Crystal record: Ag2AuSn (F-43m)

Ag2AuSn was modelled from Li2AuSn (F-43m) by replacing Li by Ag.

We optimised the atoms and lattice with plane-wave r2SCAN in VASP, keeping the symmetry. For comparison we relaxed it with PBEsol (VASP), the machine-learned potential PET-MAD-S 1.6 and LAK (VASP).

Computing times, on virtual CPUs of a shared Intel Xeon server
Method | k-points | One run
r2SCAN (VASP) | 10×10×10 | not given
r2SCAN (GPAW) | 10×10×10 | 2.5 min on 4 CPUs
PBEsol (VASP) | 10×10×10 | not given
LAK (VASP) | 10×10×10 | not given
PET-MAD-S 1.6 | n/a | under 1 s on 1 CPU
One run is the wall time to compute the 4-atom cell from scratch, at fixed geometry with those k-points, plus any analysis of its bands, orbitals and charges, which differs between methods.

A machine-learned potential finds that this structure, once disturbed, distorts and gains at least 25 meV per atom. The Fermi velocity is from interpolated bands, which at times puts it 10 to 20% too low. The density of states is a broadened average over interpolated bands, and can be 20% or more from the value at the Fermi level itself.

Formation energy (eV/atom): r2SCAN gives −0.003, PBEsol gives −0.058, PET-MAD-S 1.6 gives 0.032, LAK gives 0.046
Volume per atom (Å³): r2SCAN gives 19.10, PBEsol gives 18.45, PET-MAD-S 1.6 gives 18.99, LAK gives 21.01
Density of states at E_F (states/eV per atom): r2SCAN gives 0.23, PBEsol gives 0.24, LAK gives 0.24
Mean Fermi velocity (10⁵ m/s): r2SCAN gives 10.9, PBEsol gives 10.3, LAK gives 10.4

It has no band gap in r2SCAN.

At 0 K, PET-MAD-S 1.6 finds it unstable against strain.

The crystal is cubic, F-43m (No. 216), with a = 6.736 Å. Its sites are Ag 4b (0, 0, 1/2), 4d (1/4, 1/4, 3/4); Sn 4a (0, 0, 0); Au 4c (1/4, 1/4, 1/4).